Relaxed structures: ScInCS

One point defect at a time was put into ScInCS: C vacancy; S vacancy; In vacancy. The perfect cell has 36 atoms. Its lattice was held, and the atoms relaxed.

ScInCS (P3m1), relaxed in PBEsol:
{"group": "P3m1", "cell": {"a": 3.823, "c": 6.413}, "sites": [["C", "1a", 0, 0, 0.124], ["In", "1b", "1/3", "2/3", 0.0564], ["S", "1b", "1/3", "2/3", 0.6146], ["Sc", "1a", 0, 0, 0.445]]}

A neutral C vacancy in ScInCS (P3m1), 36-atom cell, spin-polarized, relaxed in PBEsol:
{"group": "R3m", "cell": {"a": 11.468, "c": 19.238}, "sites": [["C", "3a", 0, 0, 0.0401], ["C", "3a", 0, 0, 0.3774], ["C", "18c", 0.0012, 0.3312, 0.0417], ["In", "9b", 0.2205, 0.441, 0.3538], ["In", "9b", 0.2207, 0.1104, 0.0171], ["In", "9b", 0.2209, 0.1104, 0.3528], ["S", "9b", 0.211, 0.1055, 0.8683], ["S", "9b", 0.2213, 0.1106, 0.2053], ["S", "9b", 0.2219, 0.1109, 0.5417], ["Sc", "3a", 0, 0, 0.1471], ["Sc", "3a", 0, 0, 0.4851], ["Sc", "3a", 0, 0, 0.8], ["Sc", "18c", 0.0004, 0.3337, 0.4825]]}

A neutral S vacancy in ScInCS (P3m1), 36-atom cell, relaxed in PBEsol:
{"group": "R3m", "cell": {"a": 11.468, "c": 19.238}, "sites": [["C", "9b", 0.1077, 0.5538, 0.2645], ["C", "9b", 0.1104, 0.2208, 0.9287], ["C", "9b", 0.111, 0.2219, 0.2642], ["In", "3a", 0, 0, 0.2411], ["In", "3a", 0, 0, 0.5801], ["In", "3a", 0, 0, 0.9063], ["In", "18c", 0.0005, 0.3337, 0.2414], ["S", "3a", 0, 0, 0.0917], ["S", "3a", 0, 0, 0.4296], ["S", "18c", 0.0017, 0.3303, 0.7593], ["Sc", "9b", 0.104, 0.208, 0.7038], ["Sc", "9b", 0.1101, 0.555, 0.7028], ["Sc", "9b", 0.1109, 0.2218, 0.3716]]}

A neutral In vacancy in ScInCS (P3m1), 36-atom cell, spin-polarized, relaxed in PBEsol:
{"group": "R3m", "cell": {"a": 11.468, "c": 19.238}, "sites": [["C", "9b", 0.0112, 0.5056, 0.6227], ["C", "9b", 0.1092, 0.2183, 0.2461], ["C", "9b", 0.1102, 0.2205, 0.5972], ["In", "3a", 0, 0, 0.22], ["In", "3a", 0, 0, 0.5714], ["In", "18c", 0.0016, 0.3301, 0.5713], ["S", "3a", 0, 0, 0.0723], ["S", "3a", 0, 0, 0.4217], ["S", "3a", 0, 0, 0.76], ["S", "18c", 0.0238, 0.339, 0.4318], ["Sc", "9b", 0.0846, 0.5423, 0.7223], ["Sc", "9b", 0.1062, 0.2123, 0.3554], ["Sc", "9b", 0.1106, 0.2211, 0.7059]]}
